Relaxed structures: BaPt2In

In BaPt2In, one Ba atom in 8 was replaced by Rb or Sr. All runs used one cell of 32 atoms, in which the atoms and the lattice relaxed.

BaPt2In (P63/mmc), relaxed in PBEsol:
{"group": "P6_3/mmc", "cell": {"a": 4.63, "c": 10.892}, "sites": [["Ba", "2d", "1/3", "2/3", 0.75], ["In", "2a", 0, 0, 0], ["Pt", "4f", "1/3", "2/3", 0.0403]]}

BaPt2In (P63/mmc), relaxed in r2SCAN+SOC:
{"group": "P6_3/mmc", "cell": {"a": 4.656, "c": 11.125}, "sites": [["Ba", "2c", "1/3", "2/3", 0.25], ["In", "2a", 0, 0, 0], ["Pt", "4f", "1/3", "2/3", 0.5379]]}

BaPt2In (P63/mmc), relaxed in HSE06:
{"group": "P6_3/mmc", "cell": {"a": 4.666, "c": 11.087}, "sites": [["Ba", "2c", "1/3", "2/3", 0.25], ["In", "2a", 0, 0, 0], ["Pt", "4f", "1/3", "2/3", 0.5385]]}

BaPt2In (P63/mmc), relaxed in HISS:
{"group": "P6_3/mmc", "cell": {"a": 4.655, "c": 11.088}, "sites": [["Ba", "2d", "1/3", "2/3", 0.75], ["In", "2a", 0, 0, 0], ["Pt", "4f", "1/3", "2/3", 0.0382]]}

Rb substituting for Ba in BaPt2In (P63/mmc), 1 in 8, relaxed in r2SCAN:
{"group": "P-6m2", "cell": {"a": 9.318, "c": 11.187}, "sites": [["Ba", "1f", "2/3", "1/3", 0.5], ["Ba", "3j", 0.5, 0.0001, 0], ["Ba", "3k", 0.1651, 0.3303, 0.5], ["In", "2h", "1/3", "2/3", 0.2511], ["In", "6n", 0.333, 0.1665, 0.2502], ["Pt", "2g", 0, 0, 0.2917], ["Pt", "2i", "2/3", "1/3", 0.2079], ["Pt", "6n", 0.1674, 0.3349, 0.2178], ["Pt", "6n", 0.5008, 0.0016, 0.289], ["Rb", "1a", 0, 0, 0]]}

Rb substituting for Ba in BaPt2In (P63/mmc), 1 in 8, relaxed in PBEsol:
{"group": "P-6m2", "cell": {"a": 9.272, "c": 10.988}, "sites": [["Ba", "1f", "2/3", "1/3", 0.5], ["Ba", "3j", 0.0004, 0.5002, 0], ["Ba", "3k", 0.1649, 0.3299, 0.5], ["In", "2h", "1/3", "2/3", 0.2519], ["In", "6n", 0.3328, 0.1664, 0.2502], ["Pt", "2g", 0, 0, 0.2922], ["Pt", "2i", "2/3", "1/3", 0.2082], ["Pt", "6n", 0.1674, 0.3348, 0.2181], ["Pt", "6n", 0.5008, 0.0017, 0.2887], ["Rb", "1a", 0, 0, 0]]}

Rb substituting for Ba in BaPt2In (P63/mmc), 1 in 8, relaxed in r2SCAN+SOC:
{"group": "P-6m2", "cell": {"a": 9.322, "c": 11.212}, "sites": [["Ba", "1f", "2/3", "1/3", 0.5], ["Ba", "3j", 0.5001, 0.0002, 0], ["Ba", "3k", 0.1651, 0.3301, 0.5], ["In", "2h", "1/3", "2/3", 0.2512], ["In", "6n", 0.3329, 0.1665, 0.2502], ["Pt", "2g", 0, 0, 0.2894], ["Pt", "2i", "2/3", "1/3", 0.2107], ["Pt", "6n", 0.1674, 0.3347, 0.22], ["Pt", "6n", 0.5008, 0.0015, 0.2866], ["Rb", "1a", 0, 0, 0]]}

Rb substituting for Ba in BaPt2In (P63/mmc), 1 in 8, relaxed in HSE06:
{"group": "P-6m2", "cell": {"a": 9.344, "c": 11.176}, "sites": [["Ba", "1f", "2/3", "1/3", 0.5], ["Ba", "3j", 0.5002, 0.0003, 0], ["Ba", "3k", 0.1651, 0.3302, 0.5], ["In", "2h", "1/3", "2/3", 0.2512], ["In", "6n", 0.3329, 0.1664, 0.2509], ["Pt", "2g", 0, 0, 0.2919], ["Pt", "2i", "2/3", "1/3", 0.2093], ["Pt", "6n", 0.1673, 0.3347, 0.2196], ["Pt", "6n", 0.5008, 0.0016, 0.2872], ["Rb", "1a", 0, 0, 0]]}

Sr substituting for Ba in BaPt2In (P63/mmc), 1 in 8, relaxed in r2SCAN:
{"group": "P-6m2", "cell": {"a": 9.302, "c": 11.022}, "sites": [["Ba", "1f", "2/3", "1/3", 0.5], ["Ba", "3j", 0.0009, 0.5004, 0], ["Ba", "3k", 0.1663, 0.3327, 0.5], ["In", "2h", "1/3", "2/3", 0.2502], ["In", "6n", 0.3331, 0.1666, 0.2472], ["Pt", "2g", 0, 0, 0.2832], ["Pt", "2i", "2/3", "1/3", 0.2102], ["Pt", "6n", 0.0004, 0.5002, 0.2908], ["Pt", "6n", 0.1665, 0.3331, 0.2063], ["Sr", "1a", 0, 0, 0]]}

Sr substituting for Ba in BaPt2In (P63/mmc), 1 in 8, relaxed in PBEsol:
{"group": "P-6m2", "cell": {"a": 9.255, "c": 10.82}, "sites": [["Ba", "1f", "2/3", "1/3", 0.5], ["Ba", "3j", 0.0009, 0.5005, 0], ["Ba", "3k", 0.1663, 0.3326, 0.5], ["In", "2h", "1/3", "2/3", 0.2503], ["In", "6n", 0.3332, 0.1666, 0.2473], ["Pt", "2g", 0, 0, 0.2836], ["Pt", "2i", "2/3", "1/3", 0.2101], ["Pt", "6n", 0.0004, 0.5002, 0.2908], ["Pt", "6n", 0.1666, 0.3332, 0.2065], ["Sr", "1a", 0, 0, 0]]}

Sr substituting for Ba in BaPt2In (P63/mmc), 1 in 8, relaxed in r2SCAN+SOC:
{"group": "P-6m2", "cell": {"a": 9.306, "c": 11.046}, "sites": [["Ba", "1f", "2/3", "1/3", 0.5], ["Ba", "3j", 0.0011, 0.5005, 0], ["Ba", "3k", 0.1663, 0.3327, 0.5], ["In", "2h", "1/3", "2/3", 0.2506], ["In", "6n", 0.3332, 0.1666, 0.2472], ["Pt", "2g", 0, 0, 0.2804], ["Pt", "2i", "2/3", "1/3", 0.2126], ["Pt", "6n", 0.0004, 0.5002, 0.2885], ["Pt", "6n", 0.1666, 0.3331, 0.2088], ["Sr", "1a", 0, 0, 0]]}

Sr substituting for Ba in BaPt2In (P63/mmc), 1 in 8, relaxed in HSE06:
{"group": "P-6m2", "cell": {"a": 9.326, "c": 11.012}, "sites": [["Ba", "1f", "2/3", "1/3", 0.5], ["Ba", "3j", 0.0009, 0.5005, 0], ["Ba", "3k", 0.1664, 0.3327, 0.5], ["In", "2h", "1/3", "2/3", 0.25], ["In", "6n", 0.3331, 0.1666, 0.2474], ["Pt", "2g", 0, 0, 0.2818], ["Pt", "2i", "2/3", "1/3", 0.2119], ["Pt", "6n", 0.0004, 0.5002, 0.289], ["Pt", "6n", 0.1666, 0.3332, 0.2083], ["Sr", "1a", 0, 0, 0]]}

Sr substituting for Ba in BaPt2In (P63/mmc), 1 in 8, relaxed in HISS:
{"group": "P-6m2", "cell": {"a": 9.304, "c": 11.013}, "sites": [["Ba", "1f", "2/3", "1/3", 0.5], ["Ba", "3j", 0.0009, 0.5005, 0], ["Ba", "3k", 0.1664, 0.3328, 0.5], ["In", "2h", "1/3", "2/3", 0.2499], ["In", "6n", 0.3332, 0.1666, 0.2475], ["Pt", "2g", 0, 0, 0.281], ["Pt", "2i", "2/3", "1/3", 0.212], ["Pt", "6n", 0.0005, 0.5002, 0.2887], ["Pt", "6n", 0.1666, 0.3333, 0.2087], ["Sr", "1a", 0, 0, 0]]}
